Crystal record: MoW3O12 (P1)

MoW3O12 was modelled from WO3 (P21/c) by replacing 25% of the W by Mo in an ordered pattern.

We optimised the atoms and lattice with plane-wave PBEsol. For comparison we relaxed it with the hybrid HSE06 and the machine-learned potential PET-OMat-S.

Computing times, on virtual CPUs of a shared AMD EPYC server
Method | k-points | One run
PBEsol | 5×5×3 | 66 s on 1 CPU
r2SCAN | 5×5×3 | 68 s on 1 CPU
HSE06 | 3×3×2 | 1.8 min on 1 CPU
HISS | 3×3×2 | 2 min on 1 CPU
PET-OMat-S | n/a | under 1 s on 1 CPU
One run is the wall time to compute the 16-atom cell from scratch, at fixed geometry with those k-points, plus any analysis of its bands, orbitals and charges, which differs between methods. Semilocal runs correct the energies, forces and stresses of HSE06 and HISS for a coarse k-mesh, and a single run's time leaves them out.

Spin-orbit coupling is left out of the properties listed below, though the crystal holds W. The HSE06 k-mesh is coarse, which can put its gap about 0.05 eV off.

The crystal is triclinic (P1). Its primitive cell in fractional coordinates:
a, b, c = 5.336, 5.279, 7.717 Å; α, β, γ = 90.08°, 90.42°, 89.96°
O 0.0261 0.0218 0.7768
O 0.991 0.9961 0.2248
O 0.9757 0.5225 0.7218
O 0.0086 0.4969 0.2778
O 0.2468 0.6985 0.994
O 0.7499 0.3028 0.006
O 0.7512 0.202 0.5067
O 0.2516 0.8027 0.4959
O 0.4985 0.0055 0.2238
O 0.5181 0.9799 0.7772
O 0.5006 0.5057 0.2766
O 0.4815 0.4815 0.723
Mo 0.2464 0.723 0.715
W 0.7513 0.2694 0.2818
W 0.7531 0.2233 0.7825
W 0.2499 0.7685 0.2163

At 0 K, PBEsol finds a vibration that is very soft or unstable, though r2SCAN in a DFT program finds no imaginary vibration at the zone centre.

Property | Method and value
Band gap (eV) | PBEsol gives 1.44, HSE06 gives 2.94
Formation energy (eV/atom) | PBEsol gives −2.146, HSE06 gives −2.056
Volume per atom (Å³) | PBEsol gives 13.59, HSE06 gives 13.73, PET-OMat-S gives 14.20
Bulk modulus (GPa) | HSE06 gives 57, PET-OMat-S gives 41

In PBEsol the gap is nearly direct; the valence edge is mainly O p; the conduction edge is mainly W d and Mo d.